Relaxed structures: In2Al2AsPSb2

The amount of Sn in In2Al2AsPSb2 was varied, by putting it in place of one Al atom (next to 2 P and 2 Sb) in cells of 32 and 16 atoms. In each cell the atoms and the lattice relaxed.

In2Al2AsPSb2 (Pmm2), relaxed in PBE (VASP):
{"group": "Pmm2", "cell": {"a": 4.301, "b": 4.362, "c": 12.276}, "sites": [["Al", "1d", 0.5, 0.5, 0.0152], ["Al", "1d", 0.5, 0.5, 0.5064], ["As", "1b", 0, 0.5, 0.6155], ["In", "1a", 0, 0, 0.234], ["In", "1a", 0, 0, 0.7432], ["P", "1b", 0, 0.5, 0.115], ["Sb", "1c", 0.5, 0, 0.3808], ["Sb", "1c", 0.5, 0, 0.8898]]}

Sn substituting for Al (next to 2 P and 2 Sb) in In2Al2AsPSb2 (Pmm2), 12.5% Sn, relaxed in PBE (VASP):
{"group": "Fmm2", "cell": {"a": 8.745, "b": 17.457, "c": 24.643}, "sites": [["Al", "4a", 0, 0, 0.3784], ["Al", "4a", 0, 0, 0.6349], ["Al", "4a", 0, 0, 0.8767], ["Al", "8c", 0, 0.2434, 0.633], ["Al", "8c", 0, 0.2495, 0.3787], ["As", "8c", 0, 0.1246, 0.9315], ["As", "8c", 0, 0.1253, 0.4322], ["In", "16e", 0.2489, 0.1274, 0.9955], ["In", "16e", 0.2494, 0.127, 0.7433], ["P", "8c", 0, 0.1224, 0.6834], ["P", "8c", 0, 0.138, 0.1852], ["Sb", "8b", 0.25, 0.25, 0.07], ["Sb", "8b", 0.25, 0.25, 0.3167], ["Sb", "8d", 0.2362, 0, 0.5656], ["Sb", "8d", 0.248, 0, 0.3143], ["Sn", "4a", 0, 0, 0.1338]]}

Sn substituting for Al (next to 2 P and 2 Sb) in In2Al2AsPSb2 (Pmm2), 25% Sn, spin-polarized, relaxed in PBE (VASP):
16
Lattice="-4.4483 4.3695 0 -4.4483 -4.3695 0 4.4483 0 12.3298" pbc="T T T"
Al -2.224 2.185 0.248
Sn -2.224 -2.185 0.26
P -4.63 -2.185 1.504
P -4.267 2.185 1.504
In -4.448 0 2.952
In 0 0 2.952
Sb -6.673 0.034 4.696
Sb -2.224 -0.034 4.696
Al -2.224 2.185 6.205
Al -2.224 -2.185 6.281
As 0.022 -2.185 7.536
As -0.022 2.185 7.536
In -4.448 0 9.109
In 0 0 9.109
Sb -2.224 -0.108 10.86
Sb 2.224 0.108 10.86
